Relaxed structures: WMoSe2S2

In WMoSe2S2, every W atom was replaced by Ti, Nb or Sn. Each began in the structure of WMoSe2S2, and the atoms and the lattice relaxed within its symmetry.

TiMoSe2S2 (P-6m2), held on the lattice of WMoSe2S2, relaxed in PBE+D3(BJ) (GPAW):
{"group": "P-6m2", "cell": {"a": 3.213, "c": 12.406}, "sites": [["Mo", "1a", 0, 0, 0], ["S", "2h", "1/3", "2/3", 0.1245], ["Se", "2g", 0, 0, 0.3631], ["Ti", "1d", "1/3", "2/3", 0.5]]}
